Computed properties of Hf6GeSi (Pm-3)

This crystal was built from V6WSi (Pm-3) by replacing V by Hf, then replacing W by Ge.

Our DFT code relaxed the cell in r2SCAN, with our DFT code's soft PAW datasets, plane waves to 500 eV, Gaussian smearing of 0.1 eV. A copy was also relaxed with the hybrid HSE06 (our DFT code), PBEsol (our DFT code) and the machine-learned potential PET-OMAD-S.

Computing times, on virtual CPUs of a shared AMD EPYC server
Method | k-points | One run
r2SCAN (our DFT code) | 7×7×7 | 34 s on 1 CPU
PBEsol (our DFT code) | 7×7×7 | 31 s on 1 CPU
r2SCAN+rVV10 (VASP) | 7×7×7 | not given
MS-PBEl (VASP) | 7×7×7 | not given
HSE06 (our DFT code) | 6×6×6 | 44 s on 8 CPUs
PET-OMAD-S | n/a | under 1 s on 1 CPU
One run is the wall time to compute the 8-atom cell from scratch, at fixed geometry with those k-points, plus any analysis of its bands, orbitals and charges, which differs between methods.

HSE06 tends to make a metal's bands too wide and its moments too large, so a GGA is often nearer to measurement. The density of states is a broadened average over interpolated bands, and can be 20% or more from the value at the Fermi level itself.

Formation energy (eV/atom): r2SCAN gives −0.239, HSE06 gives −0.199, PBEsol gives −0.284, PET-OMAD-S gives −0.305
Volume per atom (Å³): r2SCAN gives 19.61, HSE06 gives 19.91, PBEsol gives 19.11, PET-OMAD-S gives 19.21
Bulk modulus (GPa): r2SCAN gives 122, HSE06 gives 120, PBEsol gives 125, PET-OMAD-S gives 114
Density of states at E_F (states/eV per atom): r2SCAN gives 1.08, HSE06 gives 0.91, PBEsol gives 1.13
Shear modulus (GPa): r2SCAN gives 55, HSE06 gives 51, PBEsol gives 53, PET-OMAD-S gives 52
Debye temperature from elasticity (K): r2SCAN gives 260, HSE06 gives 252, PBEsol gives 255, PET-OMAD-S gives 253
Highest phonon at Γ (cm⁻¹): PBEsol gives 219, PET-OMAD-S gives 216

It has no band gap in r2SCAN, and the states at the Fermi level are mainly Hf d. It has none in HSE06 either.

At 0 K, PBEsol finds no imaginary vibration at the zone centre.

The crystal is cubic, Pm-3 (No. 200), with a = 5.393 Å. Its sites are Si 1b (1/2, 1/2, 1/2); Hf 6f (0, 1/2, 0.251); Ge 1a (0, 0, 0).